Ca2Ru (Fm-3m)

This crystal was modelled from Ca2Rh (Fm-3m) by replacing Rh by Ru.

How was it computed?
VASP relaxed the cell in r2SCAN, with PBE PAW potentials (Ca_sv, Ru_pv), a 450 eV cutoff, Gaussian smearing of 0.1 eV. A copy was also relaxed with PBEsol (VASP).

Computing times, on virtual CPUs of a shared Intel Xeon server
Method | k-points | One run
r2SCAN (VASP) | 10×10×10 | not given
PBEsol (VASP) | 10×10×10 | not given
SCAN (GPAW) | 10×10×10 | 3.1 min on 2 CPUs
mBEEF (VASP) | 10×10×10 | not given
HSE06 (VASP) | 10×10×10 | not given
One run is the wall time to compute the 3-atom cell from scratch, at fixed geometry with those k-points, plus any analysis of its bands, orbitals and charges, which differs between methods. HSE06 (VASP) takes its exact exchange from every second k-point along each axis.

The thermal expansion is from quasi-harmonic theory to first order, for the perfect crystal. Against 85 measured crystals, PBEsol's mean coefficient was typically 8% off in insulators and 12% in metals, mostly too low, and one time in ten a quarter off or more. The phonons were computed in supercells, with k-meshes of their own and a smearing of 0.3 eV. The heat capacity is that of harmonic phonons and any free electrons at the static lattice, with the work of expansion. Against 97 measured crystals, PBEsol's heat capacity was typically 1.5% off, and one time in ten 5% or more.

What does the calculation predict?
Property | r2SCAN | PBEsol
Formation energy (eV/atom) | 0.457 | 0.487
Volume per atom (Å³) | 26.76 | 25.87
Mean linear thermal expansion coefficient at 300 K (10⁻⁶/K) | n/a | 13.9
Heat capacity at constant pressure at 300 K (J/(K·mol of atoms)) | n/a | 25.0

It has no band gap in r2SCAN, and the states at the Fermi level are mainly Ru d. It has none in HSE06 either.

What is known of its stability?
At 0 K, r2SCAN finds a vibration that is very soft or unstable, though PBEsol finds no imaginary vibration at the zone centre. In r2SCAN it is unstable against its elements.

Where are the atoms?
data_Ca2Ru
_symmetry_space_group_name_H-M 'Fm-3m'
_symmetry_Int_Tables_number 225
_cell_length_a 6.847
_cell_length_b 6.847
_cell_length_c 6.847
_cell_angle_alpha 90
_cell_angle_beta 90
_cell_angle_gamma 90
loop_
_atom_site_label
_atom_site_fract_x
_atom_site_fract_y
_atom_site_fract_z
Ca1 0.25 0.25 0.25
Ru1 0 0 0